Relaxed structures: Cu2CdSiTe4

The amount of Ta in Cu2CdSiTe4 was varied, by putting it in place of one Cd atom in cells of 64 and 40 atoms. In each cell the atoms and the lattice relaxed.

Ta substituting for Cd in Cu2CdSiTe4 (I-42m), 12.5% Ta, relaxed in r2SCAN (our DFT code):
{"group": "I-42m", "cell": {"a": 12.283, "c": 23.783}, "sites": [["Cd", "2b", 0, 0, 0.5], ["Cd", "4c", 0, 0.5, 0], ["Cd", "8i", 0.2484, 0.2484, 0.751], ["Cu", "16j", 0.0012, 0.25, 0.3751], ["Cu", "16j", 0.0033, 0.2486, 0.1254], ["Si", "4d", 0, 0.5, 0.25], ["Si", "4e", 0, 0, 0.2515], ["Si", "8i", 0.2487, 0.2487, 0.0004], ["Ta", "2a", 0, 0, 0], ["Te", "8i", 0.1153, 0.1153, 0.6819], ["Te", "8i", 0.1156, 0.1156, 0.1851], ["Te", "8i", 0.1247, 0.1247, 0.9344], ["Te", "8i", 0.1361, 0.1361, 0.4331], ["Te", "16j", 0.1143, 0.3833, 0.8181], ["Te", "16j", 0.1346, 0.365, 0.5675]]}

Ta substituting for Cd in Cu2CdSiTe4 (I-42m), 12.5% Ta, relaxed in PBEsol (our DFT code):
{"group": "I-42m", "cell": {"a": 12.18, "c": 23.571}, "sites": [["Cd", "2b", 0, 0, 0.5], ["Cd", "4c", 0, 0.5, 0], ["Cd", "8i", 0.2485, 0.2485, 0.7507], ["Cu", "16j", 0.0011, 0.2501, 0.3751], ["Cu", "16j", 0.0032, 0.2488, 0.1254], ["Si", "4d", 0, 0.5, 0.25], ["Si", "4e", 0, 0, 0.2515], ["Si", "8i", 0.2488, 0.2488, 0.0003], ["Ta", "2a", 0, 0, 0], ["Te", "8i", 0.1161, 0.1161, 0.6812], ["Te", "8i", 0.1163, 0.1163, 0.1843], ["Te", "8i", 0.124, 0.124, 0.9337], ["Te", "8i", 0.1351, 0.1351, 0.4324], ["Te", "16j", 0.1154, 0.3825, 0.8187], ["Te", "16j", 0.1338, 0.3657, 0.568]]}

Ta substituting for Cd in Cu2CdSiTe4 (I-42m), 12.5% Ta, relaxed in HSE06 (VASP):
{"group": "I-42m", "cell": {"a": 12.301, "c": 23.858}, "sites": [["Cd", "2b", 0, 0, 0.5], ["Cd", "4c", 0, 0.5, 0], ["Cd", "8i", 0.2485, 0.2485, 0.751], ["Cu", "16j", 0.0011, 0.2501, 0.3752], ["Cu", "16j", 0.0037, 0.2486, 0.1256], ["Si", "4d", 0, 0.5, 0.25], ["Si", "4e", 0, 0, 0.2516], ["Si", "8i", 0.2481, 0.2481, 0.0005], ["Ta", "2a", 0, 0, 0], ["Te", "8i", 0.1145, 0.1145, 0.6827], ["Te", "8i", 0.1147, 0.1147, 0.1859], ["Te", "8i", 0.1252, 0.1252, 0.9355], ["Te", "8i", 0.1374, 0.1374, 0.4341], ["Te", "16j", 0.1133, 0.3844, 0.8171], ["Te", "16j", 0.1355, 0.3644, 0.5666]]}

Ta substituting for Cd in Cu2CdSiTe4 (I-42m), 20% Ta, spin-polarized, relaxed in r2SCAN (our DFT code):
{"group": "I-4", "cell": {"a": 13.705, "c": 11.894}, "sites": [["Cd", "8g", 0.1002, 0.3008, 0.5024], ["Cu", "2c", 0, 0.5, 0.25], ["Cu", "2d", 0, 0.5, 0.75], ["Cu", "8g", 0.0977, 0.8006, 0.2478], ["Cu", "8g", 0.1003, 0.8013, 0.7498], ["Si", "2b", 0, 0, 0.5], ["Si", "8g", 0.1015, 0.2995, 0.0004], ["Ta", "2a", 0, 0, 0], ["Te", "8g", 0.0374, 0.6533, 0.1333], ["Te", "8g", 0.0463, 0.1389, 0.3678], ["Te", "8g", 0.0507, 0.1529, 0.8695], ["Te", "8g", 0.0628, 0.6463, 0.6363], ["Te", "8g", 0.239, 0.2552, 0.1375]]}

Ta substituting for Cd in Cu2CdSiTe4 (I-42m), 20% Ta, spin-polarized, relaxed in PBEsol (our DFT code):
{"group": "I-4", "cell": {"a": 13.592, "c": 11.834}, "sites": [["Cd", "8g", 0.1002, 0.3009, 0.5031], ["Cu", "2c", 0, 0.5, 0.25], ["Cu", "2d", 0, 0.5, 0.75], ["Cu", "8g", 0.0966, 0.799, 0.2483], ["Cu", "8g", 0.1011, 0.8019, 0.7488], ["Si", "2b", 0, 0, 0.5], ["Si", "8g", 0.1017, 0.2991, 0.0004], ["Ta", "2a", 0, 0, 0], ["Te", "8g", 0.0388, 0.6523, 0.1341], ["Te", "8g", 0.0464, 0.1404, 0.3673], ["Te", "8g", 0.0498, 0.1488, 0.8676], ["Te", "8g", 0.0614, 0.6468, 0.6379], ["Te", "8g", 0.2404, 0.2546, 0.1396]]}

Ta substituting for Cd in Cu2CdSiTe4 (I-42m), 20% Ta, spin-polarized, relaxed in HSE06 (VASP):
{"group": "I-4", "cell": {"a": 13.719, "c": 11.926}, "sites": [["Cd", "8g", 0.0996, 0.3006, 0.5023], ["Cu", "2c", 0, 0.5, 0.25], ["Cu", "2d", 0, 0.5, 0.75], ["Cu", "8g", 0.0977, 0.8, 0.2481], ["Cu", "8g", 0.1001, 0.8015, 0.7502], ["Si", "2b", 0, 0, 0.5], ["Si", "8g", 0.1012, 0.2991, 0.0002], ["Ta", "2a", 0, 0, 0], ["Te", "8g", 0.0365, 0.6535, 0.1313], ["Te", "8g", 0.0458, 0.1378, 0.369], ["Te", "8g", 0.0516, 0.1539, 0.8715], ["Te", "8g", 0.0643, 0.646, 0.6347], ["Te", "8g", 0.2379, 0.2553, 0.1353]]}
